Relaxed structures: MnFeGe4

In MnFeGe4, every Ge atom was replaced by Si, Sn or Pb. Each began in the structure of MnFeGe4, and the atoms and the lattice relaxed within its symmetry.

MnFeSi4 (I422), held on the lattice of MnFeGe4, spin-polarized, relaxed in PBEsol (VASP):
{"group": "I422", "cell": {"a": 5.839, "c": 4.894}, "sites": [["Fe", "2b", 0, 0, 0.5], ["Mn", "2a", 0, 0, 0], ["Si", "8j", 0.1552, 0.3448, 0.75]]}
